Relaxed structures: In2GaN3

One point defect at a time was put into In2GaN3: N vacancy (site 1 of 6); N vacancy (site 2 of 6); H interstitial. The perfect cell has 36 atoms. Its lattice was held, and the atoms relaxed.

In2GaN3 (P3m1), relaxed in LDA (Quantum ESPRESSO):
{"group": "P3m1", "cell": {"a": 3.381, "c": 16.58}, "sites": [["Ga", "1a", 0, 0, 0.5061], ["Ga", "1a", 0, 0, 0.831], ["In", "1a", 0, 0, 0.1674], ["In", "1c", "2/3", "1/3", 0.3427], ["In", "1c", "2/3", "1/3", 0.6676], ["In", "1c", "2/3", "1/3", 0.9923], ["N", "1a", 0, 0, 0.2956], ["N", "1a", 0, 0, 0.6211], ["N", "1a", 0, 0, 0.946], ["N", "1c", "2/3", "1/3", 0.1204], ["N", "1c", "2/3", "1/3", 0.4725], ["N", "1c", "2/3", "1/3", 0.7973]]}

A neutral N vacancy (site 1 of 6) in In2GaN3 (P3m1), 36-atom cell, relaxed in LDA (Quantum ESPRESSO):
{"group": "P31m", "cell": {"a": 5.856, "c": 16.58}, "sites": [["Ga", "1a", 0, 0, 0.1694], ["Ga", "1a", 0, 0, 0.493], ["Ga", "2b", "1/3", "2/3", 0.169], ["Ga", "2b", "1/3", "2/3", 0.4958], ["In", "1a", 0, 0, 0.833], ["In", "2b", "1/3", "2/3", 0.8308], ["In", "3c", 0, 0.3095, 0.6585], ["In", "3c", 0, 0.3329, 0.0075], ["In", "3c", 0, 0.3345, 0.3328], ["N", "1a", 0, 0, 0.0539], ["N", "1a", 0, 0, 0.3783], ["N", "2b", "1/3", "2/3", 0.0535], ["N", "2b", "1/3", "2/3", 0.3805], ["N", "2b", "1/3", "2/3", 0.7021], ["N", "3c", 0, 0.3315, 0.5286], ["N", "3c", 0, 0.3333, 0.8779], ["N", "3c", 0, 0.3339, 0.2028]]}

A neutral N vacancy (site 2 of 6) in In2GaN3 (P3m1), 36-atom cell, relaxed in LDA (Quantum ESPRESSO):
{"group": "P31m", "cell": {"a": 5.856, "c": 16.58}, "sites": [["Ga", "3c", 0, 0.6653, 0.4944], ["Ga", "3c", 0, 0.6684, 0.1686], ["In", "1a", 0, 0, 0.0056], ["In", "1a", 0, 0, 0.3333], ["In", "1a", 0, 0, 0.6553], ["In", "2b", "1/3", "2/3", 0.0064], ["In", "2b", "1/3", "2/3", 0.3318], ["In", "2b", "1/3", "2/3", 0.6599], ["In", "3c", 0, 0.6885, 0.8345], ["N", "1a", 0, 0, 0.2025], ["N", "1a", 0, 0, 0.5264], ["N", "2b", "1/3", "2/3", 0.201], ["N", "2b", "1/3", "2/3", 0.5293], ["N", "2b", "1/3", "2/3", 0.8779], ["N", "3c", 0, 0.6654, 0.3789], ["N", "3c", 0, 0.6684, 0.0522], ["N", "3c", 0, 0.67, 0.7063]]}

A neutral H interstitial in In2GaN3 (P3m1), 36-atom cell, relaxed in LDA (Quantum ESPRESSO):
37
Lattice="0 -5.856 0 -5.0715 2.928 0 0 0 -16.5798" pbc="T T T"
N -1.666 -4.871 -14.6
N -3.364 -1.942 -14.593
N -5.052 0.993 -14.6
In -5.05 -2.916 -13.825
In -1.669 -2.917 -13.843
In -3.361 0.014 -13.843
N -5.035 -2.907 -11.678
N -1.661 -2.909 -11.713
N -3.35 0.016 -11.713
In -1.667 -4.857 -10.966
In -3.34 -1.928 -10.953
In -5.04 0.985 -10.966
N -1.717 -4.834 -8.79
N -2.992 -1.727 -8.815
N -5.045 0.93 -8.79
H -3.774 -2.179 -8.304
Ga -1.555 -2.98 -8.18
Ga -3.359 0.143 -8.18
Ga -0.436 -0.252 -8.124
N -1.683 -2.938 -6.287
N -3.386 0.012 -6.287
N -0.035 -0.02 -6.314
In -3.388 -1.956 -5.535
In 0 -1.968 -5.457
In -1.704 0.984 -5.457
N -3.387 -1.956 -3.391
N -0.001 -1.953 -3.341
N -1.692 0.975 -3.341
Ga -5.067 -2.925 -2.795
Ga -1.699 -2.925 -2.794
Ga -3.382 -0.009 -2.794
N -5.063 -2.923 -0.902
N -1.69 -2.923 -0.9
N -3.376 -0.002 -0.9
In -1.684 -4.878 -0.14
In -3.377 -1.95 -0.127
In -5.066 0.981 -0.14
